Crystal record: LaNiZn (P4/nmm)

This crystal was derived from LaNiAl (P4/nmm) by replacing Al by Zn.

How was it computed?
The geometry is from PBEsol (our DFT code, 420 eV cutoff) under symmetry constraints. Values from optB88-vdW (VASP) follow a separate relaxation.

Computing times, on virtual CPUs of a shared AMD EPYC server
Method | k-points | One run
PBEsol (our DFT code) | 9×9×6 | 33 s on 1 CPU
optB88-vdW (VASP) | 9×9×6 | not given
HSE06 (our DFT code) | 7×7×5 | 66 s on 4 CPUs
HISS (our DFT code) | 7×7×5 | 62 s on 4 CPUs
One run is the wall time to compute the 6-atom cell from scratch, at fixed geometry with those k-points, plus any analysis of its bands, orbitals and charges, which differs between methods.

The cell's proportions changed by 29% as it relaxed. PBEsol: This metal's shear constants change too much with the k-mesh or smearing to give. The properties listed below are for a state with no moment on Ni. The plasma energy is the unscreened one, from the bands' slopes on the Fermi surface, which was sampled on a fine grid of its own, and not on the k-mesh. It is not the plasmon's energy, which is shifted by transitions between bands. Among metals that have been measured, Drude fits to optical data mostly come within 10% of such values for simple and noble metals. They are up to about 40% lower for transition metals and their compounds, and lower still for strongly correlated ones. The mean over directions is a root mean square, and can be far from the value in any one direction: here the values in the basal plane and along c differ by a factor of up to 1.8. The resistivity is only the part that phonons cause in a perfect, ordered crystal, by the Boltzmann equation with harmonic phonons and no thermal expansion. In tests, half of 74 compounds measured 1.1 to 2 times r2SCAN's value, or 1.2 to 2.1 times PBEsol's, in part from their defects. A quarter measured more, carbides often several times as much, and a few about a third less than was computed. The mean over directions is the inverse of the mean conductivity, and is near a polycrystal's value.

Where are the atoms?
The crystal is tetragonal (P4/nmm). Its primitive cell in POSCAR format:
LaNiZn
1.0
3.8892 0 0
0 3.8892 0
0 0 7.7067
Zn Ni La
2 2 2
Direct
0 0 0
0.5 0.5 0
0.5 0 0.7859
0 0.5 0.2141
0.5 0 0.3248
0 0.5 0.6752

What does the calculation predict?
Method | Formation energy (eV/atom) | Volume per atom (Å³) | Resistivity from phonons at 300 K (mean over directions), in μΩ cm | Drude plasma energy (mean over directions), in eV
PBEsol | −0.297 | 19.43 | 32.8 | 4.57
optB88-vdW | −0.368 | 20.40 | n/a | n/a

It has no band gap in PBEsol. It has none in HSE06 or HISS either. MS2 in the program GPAW has no result, as it didn't converge within the allowed steps. The machine-learned potential SevenNet-0 has no result, as it relaxes the parent to another structure.

What has been measured?
A sample of this composition has been made, with a cell that fits P-62m (Solokha et al., 2007).

What is known of its stability?
At 0 K, PBEsol finds no imaginary vibration in a supercell of 108 atoms.